Relaxed structures: Sn2S3Se

In Sn2S3Se, every Sn atom was replaced by Ge or Zr. Each began in the structure of Sn2S3Se, and the atoms and the lattice relaxed within its symmetry.

Zr2S3Se (P3m1), relaxed in PBE+D3(BJ) (VASP):
{"group": "P3m1", "cell": {"a": 3.664, "c": 11.753}, "sites": [["S", "1a", 0, 0, 0.0008], ["S", "1b", "1/3", "2/3", 0.7547], ["S", "1c", "2/3", "1/3", 0.245], ["Se", "1a", 0, 0, 0.5065], ["Zr", "1b", "1/3", "2/3", 0.3653], ["Zr", "1c", "2/3", "1/3", 0.8777]]}

Zr2S3Se (P3m1), held on the lattice of Sn2S3Se, relaxed in PBE+D3(BJ) (VASP):
{"group": "P3m1", "cell": {"a": 3.709, "c": 11.721}, "sites": [["S", "1a", 0, 0, 0.9995], ["S", "1b", "1/3", "2/3", 0.7562], ["S", "1c", "2/3", "1/3", 0.2463], ["Se", "1a", 0, 0, 0.5052], ["Zr", "1b", "1/3", "2/3", 0.365], ["Zr", "1c", "2/3", "1/3", 0.8779]]}
